Relaxed structures: NiS

Shear strain was applied to NiS between [11-20] and [1-100]. The strain is the decrease of the right angle between them, in hundredths of a radian. Only the atoms relaxed in the strained cells.

NiS (P63/mmc), +1.2% shear strain between [11-20] and [1-100], relaxed in PBE:
{"group": "P2_1/m", "cell": {"a": 3.433, "b": 5.19, "c": 3.451, "beta": 119.48}, "sites": [["Ni", "2a", 0, 0, 0], ["S", "2e", 0.3334, 0.25, 0.667]]}

NiS (P63/mmc), +2.4% shear strain between [11-20] and [1-100], relaxed in PBE:
{"group": "P2_1/m", "cell": {"a": 3.415, "b": 5.19, "c": 3.451, "beta": 118.97}, "sites": [["Ni", "2a", 0, 0, 0], ["S", "2e", 0.3337, 0.25, 0.6674]]}

NiS (P63/mmc), +3.6% shear strain between [11-20] and [1-100], relaxed in PBE:
{"group": "P2_1/m", "cell": {"a": 3.398, "b": 5.19, "c": 3.452, "beta": 118.44}, "sites": [["Ni", "2a", 0, 0, 0], ["S", "2e", 0.334, 0.25, 0.6677]]}
